Relaxed structures: BSF

One point defect at a time was put into BSF: S vacancy; S interstitial; Li interstitial. The perfect cell has 24 atoms. Its lattice was held, and the atoms relaxed.

BSF (Amm2), relaxed in rVV10:
{"group": "Amm2", "cell": {"a": 2.992, "b": 6.358, "c": 5.411}, "sites": [["B", "2a", 0, 0, 0.9984], ["F", "2a", 0, 0, 0.2443], ["S", "2b", 0.5, 0, 0.8034]]}

A neutral S vacancy in BSF (Amm2), 24-atom cell, relaxed in rVV10:
{"group": "Fmm2", "cell": {"a": 11.97, "b": 12.717, "c": 10.821}, "sites": [["B", "8d", 0.0842, 0, 0.1264], ["B", "8d", 0.1397, 0, 0.6442], ["B", "16e", 0.1253, 0.2464, 0.3665], ["F", "8d", 0.1079, 0, 0.0063], ["F", "8d", 0.1381, 0, 0.522], ["F", "16e", 0.1248, 0.2449, 0.7439], ["S", "4a", 0, 0, 0.7359], ["S", "8b", 0.25, 0.25, 0.4644], ["S", "8c", 0, 0.2314, 0.4625], ["S", "8d", 0.2166, 0, 0.2313]]}

A neutral S vacancy in BSF (Amm2), 24-atom cell, relaxed in r2SCAN+D3(BJ):
{"group": "Fmm2", "cell": {"a": 11.897, "b": 12.745, "c": 10.923}, "sites": [["B", "8d", 0.0861, 0, 0.1265], ["B", "8d", 0.1391, 0, 0.643], ["B", "16e", 0.1253, 0.2467, 0.3662], ["F", "8d", 0.108, 0, 0.0087], ["F", "8d", 0.1376, 0, 0.5234], ["F", "16e", 0.1249, 0.2453, 0.7462], ["S", "4a", 0, 0, 0.7334], ["S", "8b", 0.25, 0.25, 0.4626], ["S", "8c", 0, 0.2327, 0.4609], ["S", "8d", 0.2186, 0, 0.2292]]}

A neutral S interstitial in BSF (Amm2), 24-atom cell, relaxed in rVV10:
25
Lattice="-5.9849 0 -5.4106 5.9849 0 -5.4106 0 -6.3584 -5.4106" pbc="T T T"
B -0.023 -6.307 -16.064
F -0.053 -5.997 -11.958
F 3.045 -5.997 -11.958
B -2.969 -6.307 -10.653
B -0.02 -6.236 -10.651
B 3.012 -6.236 -10.651
S -4.489 -6.049 -9.654
F -0.056 -3.248 -9.694
F 3.048 -3.248 -9.694
S -1.499 -6.337 -9.575
S 4.492 -6.337 -9.575
F -3.002 -3.126 -9.542
B 0.049 -3.124 -8.352
B 2.944 -3.124 -8.352
B -2.976 -3.084 -8.205
S 1.496 -1.957 -7.629
S 1.496 -4.112 -7.401
S -4.489 -3.06 -7.151
S -1.448 -3.049 -7.208
S 4.441 -3.049 -7.208
F -2.949 -0.089 -6.565
S 1.496 -0.144 -4.247
F 0.01 -3.126 -4.132
B -0.016 -3.084 -2.794
F -0.043 -0.089 -1.155

A neutral Li interstitial in BSF (Amm2), 24-atom cell, spin-polarized, relaxed in rVV10:
25
Lattice="-5.9849 0 -5.4106 5.9849 0 -5.4106 0 -6.3584 -5.4106" pbc="T T T"
S -1.454 -6.353 -14.887
B -0.069 -0.02 -10.654
F -0.027 -3.232 -9.776
F 3.02 -3.232 -9.776
S -4.489 -6.25 -9.714
F -3.008 -3.152 -9.732
S -1.538 -6.353 -9.476
B -3 -3.196 -8.392
B -0.031 -3.193 -8.438
B 3.024 -3.193 -8.438
S -1.493 -3.202 -7.358
S 4.485 -3.202 -7.358
S 1.496 -3.12 -7.404
Li 1.496 -0.637 -7.425
S -4.489 -3.281 -7.336
F -2.856 -0.086 -6.572
F 0.073 -0.081 -6.349
F 2.92 -0.081 -6.349
B -2.924 -0.02 -5.243
B 0.02 -0.023 -4.974
B 2.972 -0.023 -4.974
F 0.016 -3.152 -4.321
S 1.496 -0.004 -3.923
B 0.007 -3.196 -2.982
F -0.136 -0.086 -1.161

A neutral Li interstitial in BSF (Amm2), 24-atom cell, spin-polarized, relaxed in r2SCAN+D3(BJ):
25
Lattice="-5.9484 0 -5.4615 5.9484 0 -5.4615 0 -6.3724 -5.4615" pbc="T T T"
B -0.067 -0.019 -10.779
S -4.461 -6.293 -9.841
F -2.989 -3.171 -9.765
F -0.029 -3.246 -9.808
F 3.003 -3.246 -9.808
B -0.031 -3.194 -8.492
B 3.006 -3.194 -8.492
B -2.98 -3.217 -8.447
S 1.487 -3.087 -7.465
Li 1.487 -0.583 -7.524
S -4.461 -3.317 -7.396
S -1.483 -3.206 -7.415
S 4.458 -3.206 -7.415
F -2.846 -0.065 -6.632
F 0.072 -0.083 -6.421
F 2.902 -0.083 -6.421
B -2.908 -0.019 -5.317
B 0.021 -0.029 -5.061
B 2.953 -0.029 -5.061
F 0.015 -3.171 -4.304
S -1.527 -0.003 -4.156
S 4.501 -0.003 -4.156
S 1.487 -0.006 -4.021
B 0.006 -3.217 -2.985
F -0.128 -0.065 -1.171
